Relaxed structures: Y2Ag2Se3S

In Y2Ag2Se3S at 2 GPa, every Y atom was replaced by Al or Lu. Each began in the structure of Y2Ag2Se3S, and the atoms and the lattice relaxed at 2 GPa within its symmetry.

Y2Ag2Se3S (Cm), at 2 GPa, relaxed in GAM (VASP):
{"group": "Cm", "cell": {"a": 15.325, "b": 4.183, "c": 7.147, "beta": 113.99}, "sites": [["Ag", "2a", 0.0365, 0, 0.2572], ["Ag", "2a", 0.4805, 0.5, 0.7077], ["S", "2a", 0.1452, 0, 0], ["Se", "2a", 0.1328, 0.5, 0.4956], ["Se", "2a", 0.3564, 0.5, 0.0154], ["Se", "2a", 0.3584, 0, 0.5173], ["Y", "2a", 0.2419, 0.5, 0.2452], ["Y", "2a", 0.2483, 0, 0.7616]]}

Al2Ag2Se3S (Cm), at 2 GPa, relaxed in r2SCAN (our DFT code):
{"group": "Cm", "cell": {"a": 15.092, "b": 3.663, "c": 6.256, "beta": 112.2}, "sites": [["Ag", "2a", 0.0229, 0, 0.2245], ["Ag", "2a", 0.4886, 0.5, 0.7235], ["Al", "2a", 0.2428, 0.5, 0.2495], ["Al", "2a", 0.2514, 0, 0.7645], ["S", "2a", 0.155, 0, 0.0039], ["Se", "2a", 0.1445, 0.5, 0.497], ["Se", "2a", 0.3453, 0.5, 0.0177], ["Se", "2a", 0.3495, 0, 0.5194]]}

Al2Ag2Se3S (Cm), at 2 GPa, relaxed in PBEsol (our DFT code):
{"group": "Cm", "cell": {"a": 14.87, "b": 3.642, "c": 6.211, "beta": 112.17}, "sites": [["Ag", "2a", 0.0114, 0, 0.2818], ["Ag", "2a", 0.4748, 0.5, 0.7845], ["Al", "2a", 0.2484, 0.5, 0.2345], ["Al", "2a", 0.2579, 0, 0.7473], ["S", "2a", 0.3468, 0.5, 0.9941], ["Se", "2a", 0.1486, 0.5, 0.4787], ["Se", "2a", 0.1536, 0, 0.9788], ["Se", "2a", 0.3585, 0, 0.5002]]}

Lu2Ag2Se3S (Cm), at 2 GPa, relaxed in r2SCAN (our DFT code):
{"group": "Cm", "cell": {"a": 14.935, "b": 4.026, "c": 6.873, "beta": 114.36}, "sites": [["Ag", "2a", 0.046, 0, 0.2304], ["Ag", "2a", 0.466, 0.5, 0.7544], ["Lu", "2a", 0.2406, 0.5, 0.2467], ["Lu", "2a", 0.2513, 0, 0.7535], ["S", "2a", 0.1447, 0, 0.9871], ["Se", "2a", 0.1306, 0.5, 0.4944], ["Se", "2a", 0.3591, 0.5, 0.0235], ["Se", "2a", 0.3616, 0, 0.51]]}

Lu2Ag2Se3S (Cm), at 2 GPa, relaxed in PBEsol (our DFT code):
{"group": "Cm", "cell": {"a": 14.604, "b": 4.001, "c": 6.763, "beta": 115.15}, "sites": [["Ag", "2a", 0.0561, 0, 0.2354], ["Ag", "2a", 0.4544, 0.5, 0.7599], ["Lu", "2a", 0.2347, 0.5, 0.2415], ["Lu", "2a", 0.2576, 0, 0.7532], ["S", "2a", 0.1405, 0, 0.9716], ["Se", "2a", 0.1285, 0.5, 0.5006], ["Se", "2a", 0.3634, 0.5, 0.0375], ["Se", "2a", 0.3647, 0, 0.5003]]}

Lu2Ag2Se3S (Cm), at 2 GPa, relaxed in GAM (VASP):
{"group": "Cm", "cell": {"a": 15.457, "b": 4.124, "c": 7.051, "beta": 113.9}, "sites": [["Ag", "2a", 0.033, 0, 0.2517], ["Ag", "2a", 0.4836, 0.5, 0.7058], ["Lu", "2a", 0.2424, 0.5, 0.2464], ["Lu", "2a", 0.2483, 0, 0.7628], ["S", "2a", 0.1469, 0, 0.0015], ["Se", "2a", 0.1346, 0.5, 0.4949], ["Se", "2a", 0.3544, 0.5, 0.0164], ["Se", "2a", 0.3569, 0, 0.5205]]}
